Crystal record: CoPtAgCu (Pmm2)

This crystal was built from CoNiAgCu (Pmm2; itself made from NiCu by substitution) by replacing Ni by Pt.

How was it computed?
Structure relaxed by r2SCAN in our DFT code. Relaxed separately: the hybrid HSE06 (our DFT code) and PBEsol (our DFT code).

Computing times, on virtual CPUs of a shared AMD EPYC server
Method | k-points | One run
r2SCAN (our DFT code) | 14×8×8 | 1.9 min on 2 CPUs
r2SCAN (VASP) | 14×8×8 | not given
PBEsol (our DFT code) | 14×8×8 | 1.7 min on 1 CPU
rMS-RPBEl (VASP) | 14×8×8 | not given
r2SCAN+rVV10 (our DFT code) | 14×8×8 | 91 s on 1 CPU
HSE06 (our DFT code) | 11×7×7 | 63 s on 6 CPUs
HSE12s (our DFT code) | 11×7×7 | 63 s on 8 CPUs
PBEsol+DMFT (w2dynamics) | 18×10×10 | not given
One run is the wall time to compute the 4-atom cell from scratch, at fixed geometry with those k-points, plus any analysis of its bands, orbitals and charges, which differs between methods. DMFT's k-points and times are for primitive cells, which can have fewer atoms, and one run covers its bands and all the iterations of its loop.

r2SCAN tends to overstate a metal's moments. HSE06 tends to make a metal's bands too wide and its moments too large, so a GGA is often nearer to measurement. The density of states is a broadened average over interpolated bands, and can be 20% or more from the value at the Fermi level itself. Bulk CoPtAgCu was computed with parallel spins. At its relaxed geometry under PBEsol, the lower of two antiparallel starts ends within 15 meV per magnetic atom, so the true order is left open. That test may not hold for r2SCAN, which finds much larger moments.

Where are the atoms?
The crystal is orthorhombic (Pmm2). Its primitive cell in fractional coordinates:
a, b, c = 2.711, 4.579, 4.533 Å; α, β, γ = 90°, 90°, 90°
Co 0 0 0.8296
Pt 0.5 0 0.3125
Cu 0.5 0.5 0.0091
Ag 0 0.5 0.5155

What does the calculation predict?
Property | Method and value
Formation energy (eV/atom) | r2SCAN gives 0.100, HSE06 gives −0.088, PBEsol gives 0.159
Spin moment per atom (μB) | r2SCAN gives 0.56, HSE06 gives 0.62, PBEsol gives 0.46
Volume per atom (Å³) | r2SCAN gives 14.07, HSE06 gives 14.64, PBEsol gives 13.60
Bulk modulus (GPa) | r2SCAN gives 167, HSE06 gives 140, PBEsol gives 184
Density of states at E_F (states/eV per atom) | r2SCAN gives 0.54, HSE06 gives 0.32, PBEsol gives 1.01

It has no band gap in r2SCAN. It has none in HSE06 or HSE12s either. Dynamical mean-field theory (PBEsol+DMFT in w2dynamics; U = 7.3 eV and J = 0.88 eV on Co d) describes the paramagnet at 600 K. Such results depend on U and J. The paramagnet is a metal whose quasiparticles are damped, so its mass enhancement is rough. It has a mass enhancement of 4.8 and unscreened d moments of up to 1.6 μB.

What is known of its stability?
At 0 K, PBEsol finds no imaginary vibration at the zone centre. In r2SCAN it is unstable against its elements.